Computed properties of Cu2PbTe3 (Imm2)

This crystal was built from Cu2SnTe3 (Imm2) by replacing Sn by Pb.

Method
Structure relaxed by r2SCAN in our DFT code. Relaxed separately: the hybrid HSE06 (our DFT code), PBEsol (our DFT code) and the machine-learned potential PET-OMat-S.

Computing times, on virtual CPUs of a shared AMD EPYC server
Method | k-points | One run
r2SCAN (our DFT code) | 9×9×9 | 3.2 min on 1 CPU
r2SCAN (VASP) | 9×9×9 | not given
PBEsol (our DFT code) | 9×9×9 | 1.7 min on 1 CPU
MS-PBEl (VASP) | 9×9×9 | not given
r2SCAN+SOC (our DFT code) | 9×9×9 | 2.8 min on 4 CPUs
HSE06 (our DFT code) | 9×9×9 | 3.5 min on 16 CPUs
PET-OMat-S | n/a | under 1 s on 1 CPU
One run is the wall time to compute the 6-atom cell from scratch, at fixed geometry with those k-points, plus any analysis of its bands, orbitals and charges, which differs between methods.

HSE06 tends to make a metal's bands too wide and its moments too large, so a GGA is often nearer to measurement. The density of states is a broadened average over interpolated bands, and can be 20% or more from the value at the Fermi level itself.

Structure
{"space_group": "Imm2 (No. 44)", "abc_angstrom": [4.358, 13.279, 6.175], "angles": [90, 90, 90], "sites": [["Cu", "4d", 0, 0.3278, 0.0045], ["Pb", "2a", 0, 0, 0.0252], ["Te", "2b", 0, 0.5, 0.1969], ["Te", "4d", 0, 0.1872, 0.2871]]}

Properties
Property | r2SCAN | HSE06 | PBEsol | PET-OMat-S
Formation energy (eV/atom) | −0.144 | −0.181 | −0.041 | −0.112
Volume per atom (Å³) | 29.78 | 29.86 | 28.92 | 30.35
Bulk modulus (GPa) | n/a | n/a | 50 | 43
Density of states at E_F (states/eV per atom) | 0.53 | 0.11 | 0.55 | n/a
Shear modulus (GPa) | n/a | n/a | 13 | 11
Debye temperature from elasticity (K) | n/a | n/a | 152 | 138
Highest phonon at Γ (cm⁻¹) | n/a | n/a | 186 | 174

It has no band gap in r2SCAN. It has none in HSE06 either.

Stability
At 0 K, PBEsol finds no imaginary vibration at the zone centre.